Relaxed structures: Fe5Al6

Films of Fe5Al6 with (001) faces were cut to different thicknesses. Each has the bulk's composition, and bare surfaces. The in-plane lattice was held at the bulk's, and all atoms relaxed.

The (001) surface of Fe5Al6 (Immm), 5.9 Å film, spin-polarized, relaxed in PBEsol:
11
Lattice="5.8709 0.0011 0 -0.0009 3.9775 0 0 0 17.17" pbc="T T F"
Fe 0 0 6.524
Al 1.4 1.989 6.51
Al 4.47 1.99 6.51
Fe 2.935 0.001 6.959
Al 1.211 0 8.585
Al 4.66 0.001 8.585
Fe 2.935 1.989 8.585
Fe 2.935 0.001 10.211
Fe 0 0 10.646
Al 1.4 1.989 10.66
Al 4.47 1.99 10.66

The (001) surface of Fe5Al6 (Immm), 11.8 Å film, spin-polarized, relaxed in PBEsol:
22
Lattice="5.8709 0.0011 0 -0.0009 3.9775 0 0 0 23.0704" pbc="T T F"
Fe 0 0 6.493
Al 1.413 1.989 6.492
Al 4.457 1.99 6.492
Fe 2.935 0.001 6.948
Al 1.233 0 8.593
Al 4.638 0.001 8.593
Fe 2.935 1.989 8.551
Fe 2.935 0.001 10.318
Al 1.372 1.989 10.55
Al 4.498 1.99 10.55
Fe 0 0 10.658
Fe 2.935 1.989 12.413
Al 1.563 0 12.52
Al 4.308 0.001 12.52
Fe 0 1.989 12.752
Fe 0 0 14.52
Al 1.702 1.989 14.478
Al 4.168 1.99 14.478
Fe 0 1.989 16.122
Al 1.522 0 16.579
Al 4.349 0.001 16.579
Fe 2.935 1.989 16.578

The (001) surface of Fe5Al6 (Immm), 17.7 Å film, spin-polarized, relaxed in PBEsol:
33
Lattice="5.8709 0.0011 0 -0.0009 3.9775 0 0 0 28.9709" pbc="T T F"
Fe 0 0 6.514
Al 1.394 1.989 6.506
Al 4.476 1.99 6.506
Fe 2.935 0.001 6.952
Fe 2.935 1.989 8.534
Al 1.23 0 8.595
Al 4.641 0.001 8.595
Fe 2.935 0.001 10.319
Al 1.373 1.989 10.543
Al 4.497 1.99 10.543
Fe 0 0 10.666
Fe 2.935 1.989 12.404
Al 1.571 0 12.523
Al 4.3 0.001 12.523
Fe 0 1.989 12.745
Fe 0 0 14.485
Al 1.683 1.989 14.485
Al 4.187 1.99 14.485
Fe 0 1.989 16.226
Al 1.571 0 16.448
Al 4.3 0.001 16.448
Fe 2.935 1.989 16.567
Fe 0 0 18.305
Al 1.373 1.989 18.428
Al 4.497 1.99 18.428
Fe 2.935 0.001 18.652
Al 1.23 0 20.376
Al 4.641 0.001 20.376
Fe 2.935 1.989 20.436
Fe 2.935 0.001 22.019
Fe 0 0 22.457
Al 1.394 1.989 22.465
Al 4.476 1.99 22.465
